Relaxed structures: MgCd3Te4

One point defect at a time was put into MgCd3Te4: Cd-on-Mg antisite; Te vacancy (site 1 of 4); Te vacancy (site 2 of 4). The perfect cell has 32 atoms. Its lattice was held, and the atoms relaxed.

MgCd3Te4 (P3m1), relaxed in PBE (GPAW):
{"group": "P3m1", "cell": {"a": 4.647, "c": 15.196}, "sites": [["Cd", "1a", 0, 0, 0.2487], ["Cd", "1a", 0, 0, 0.7523], ["Cd", "1c", "2/3", "1/3", 0.5002], ["Mg", "1c", "2/3", "1/3", 0.9986], ["Te", "1a", 0, 0, 0.4368], ["Te", "1a", 0, 0, 0.9405], ["Te", "1c", "2/3", "1/3", 0.1845], ["Te", "1c", "2/3", "1/3", 0.6884]]}

A neutral Cd-on-Mg antisite in MgCd3Te4 (P3m1), 32-atom cell, relaxed in PBE (GPAW):
{"group": "P3m1", "cell": {"a": 9.293, "c": 15.196}, "sites": [["Cd", "1a", 0, 0, 0.5001], ["Cd", "1a", 0, 0, 0.9996], ["Cd", "1c", "2/3", "1/3", 0.2487], ["Cd", "1c", "2/3", "1/3", 0.7522], ["Cd", "3d", 0.1667, 0.3333, 0.7515], ["Cd", "3d", 0.1673, 0.3345, 0.2491], ["Cd", "3d", 0.5001, 0.0003, 0.5002], ["Mg", "3d", 0.5003, 0.0007, 0.9988], ["Te", "1a", 0, 0, 0.1875], ["Te", "1a", 0, 0, 0.6882], ["Te", "1c", "2/3", "1/3", 0.4366], ["Te", "1c", "2/3", "1/3", 0.9404], ["Te", "3d", 0.1668, 0.3336, 0.437], ["Te", "3d", 0.1683, 0.3366, 0.9394], ["Te", "3d", 0.5, 0.0001, 0.1846], ["Te", "3d", 0.5002, 0.0003, 0.6881]]}

A neutral Te vacancy (site 1 of 4) in MgCd3Te4 (P3m1), 32-atom cell, relaxed in PBE (GPAW):
31
Lattice="9.2934 0 0 -4.6467 8.0483 0 0 0 15.196" pbc="T T T"
Mg 4.587 2.781 0.071
Mg -2.344 6.71 0.071
Mg 2.395 6.83 0.2
Te 4.63 2.846 2.868
Te -2.265 6.58 2.875
Te 2.187 7.034 2.953
Cd 7.362 1.698 3.641
Cd 4.46 5.616 3.741
Cd -0.75 4.186 3.893
Cd 2.873 1.029 4.014
Te 0.002 5.299 6.597
Te 4.632 5.371 6.623
Te 6.973 1.344 6.654
Te 2.281 1.331 6.755
Cd 4.662 2.687 7.576
Cd -2.297 6.636 7.582
Cd 2.308 6.706 7.555
Cd -0.103 2.721 7.738
Te 2.324 6.727 10.439
Te 4.623 2.751 10.455
Te -2.348 6.697 10.464
Te -0.003 2.709 10.715
Cd 2.42 1.292 11.466
Cd 6.847 1.318 11.451
Cd 4.617 5.41 11.498
Cd 0.005 5.516 11.505
Mg -0.023 2.756 13.916
Te 2.337 1.342 14.338
Te 6.883 1.404 14.314
Te 4.619 5.437 14.345
Te 0.053 5.493 14.371

A neutral Te vacancy (site 2 of 4) in MgCd3Te4 (P3m1), 32-atom cell, relaxed in PBE (GPAW):
31
Lattice="9.2934 0 0 -4.6467 8.0483 0 0 0 15.196" pbc="T T T"
Mg 4.691 2.699 0.006
Te 4.825 2.703 2.847
Te -0.034 2.795 2.792
Te -2.323 6.677 2.831
Te 2.361 6.761 2.798
Cd 2.368 1.419 3.035
Cd 4.605 5.386 3.856
Cd 0.066 5.474 3.872
Cd 7.126 1.281 4.024
Te 4.55 5.232 6.683
Te 0.146 5.433 6.69
Te 7.171 1.603 6.785
Cd 0.508 2.496 7.448
Cd 2.451 6.974 7.587
Cd 3.26 2.699 7.675
Cd -2.322 6.033 7.811
Te 4.602 2.647 10.36
Te -0.012 2.678 10.426
Te -2.361 6.72 10.535
Te 2.314 6.706 10.456
Cd 6.957 1.347 11.379
Cd -0.008 5.339 11.404
Cd 4.601 5.29 11.408
Cd 2.307 1.445 11.493
Te 6.974 1.36 14.257
Te 0.018 5.393 14.281
Te 4.639 5.36 14.287
Te 2.334 1.339 14.379
Mg -0.02 2.719 15.146
Mg -2.324 6.668 15.177
Mg 2.338 6.738 15.154
